Relaxed structures: Ti5In4

Shear strain was applied to Ti5In4 between [100] and [001]. The strain is the decrease of the right angle between them, in hundredths of a radian. Only the atoms relaxed in the strained cells.

Ti5In4 (I4/mmm), +2.25% shear strain between [100] and [001], relaxed in r2SCAN (VASP):
{"group": "C2/m", "cell": {"a": 10.65, "b": 10.204, "c": 3.286, "beta": 106.68}, "sites": [["In", "8j", 0.1666, 0.1664, 0.667], ["Ti", "2a", 0, 0, 0], ["Ti", "4g", 0, 0.3415, 0], ["Ti", "4i", 0.1581, 0.5, 0.6567]]}

Ti5In4 (I4/mmm), +2.25% shear strain between [100] and [001], relaxed in PBEsol (VASP):
{"group": "C2/m", "cell": {"a": 10.536, "b": 10.088, "c": 3.273, "beta": 106.8}, "sites": [["In", "8j", 0.1665, 0.1662, 0.6668], ["Ti", "2a", 0, 0, 0], ["Ti", "4g", 0, 0.3425, 0], ["Ti", "4i", 0.1569, 0.5, 0.6561]]}

Ti5In4 (I4/mmm), +6.75% shear strain between [100] and [001], relaxed in r2SCAN (VASP):
{"group": "C2/m", "cell": {"a": 10.513, "b": 10.204, "c": 3.288, "beta": 104.32}, "sites": [["In", "8j", 0.1698, 0.163, 0.6703], ["Ti", "2a", 0, 0, 0], ["Ti", "4g", 0, 0.3355, 0], ["Ti", "4i", 0.1516, 0.5, 0.6501]]}

Ti5In4 (I4/mmm), +6.75% shear strain between [100] and [001], relaxed in PBEsol (VASP):
{"group": "C2/m", "cell": {"a": 10.4, "b": 10.088, "c": 3.275, "beta": 104.44}, "sites": [["In", "8j", 0.1701, 0.1623, 0.6703], ["Ti", "2a", 0, 0, 0], ["Ti", "4g", 0, 0.3355, 0], ["Ti", "4i", 0.1491, 0.5, 0.6494]]}
